Trigonal AsSb3Se2Te4 from first principles

This crystal was built from BiSb3Se2Te4 (R3m; itself made from BiSb3Te6 by substitution) by replacing Bi by As.

Method
The geometry is from PBE+D3(BJ) (VASP, 450 eV cutoff) under symmetry constraints. Values from the machine-learned potential MACE-MPA-0+D3(BJ) follow a separate relaxation.

Computing times, on virtual CPUs of a shared server
Method | k-points | One run
PBE+D3(BJ) (VASP) | 6×6×6 | 3.7 min on 1 CPU
r2SCAN+rVV10 (VASP) | 6×6×6 | 16 min on 2 CPUs
MACE-MPA-0+D3(BJ) | n/a | under 1 s on 1 CPU
One run is the wall time to compute the 10-atom cell from scratch, at fixed geometry with those k-points, plus any analysis of its bands, orbitals and charges, which differs between methods.

Properties
Formation energy (eV/atom): PBE+D3(BJ) gives −0.114, MACE-MPA-0+D3(BJ) gives −0.138
Volume per atom (Å³): PBE+D3(BJ) gives 28.35, MACE-MPA-0+D3(BJ) gives 28.34
Bulk modulus (GPa): MACE-MPA-0+D3(BJ) gives 40

It has no band gap in PBE+D3(BJ).

Stability
At 0 K, MACE-MPA-0+D3(BJ) finds no imaginary vibration in a supercell of 40 atoms.

Structure
Trigonal, R3m (No. 160, hexagonal axes), with a = 4.135 Å, c = 57.429 Å
Se 3a (0, 0, 0.8916), 3a (0, 0, 0.1094)
Sb 3a (0, 0, 0.2991), 3a (0, 0, 0.7033), 3a (0, 0, 0.1983)
Te 3a (0, 0, 0.4009), 3a (0, 0, 0.6014), 3a (0, 0, 0.0011), 3a (0, 0, 0.4962)
As 3a (0, 0, 0.7987)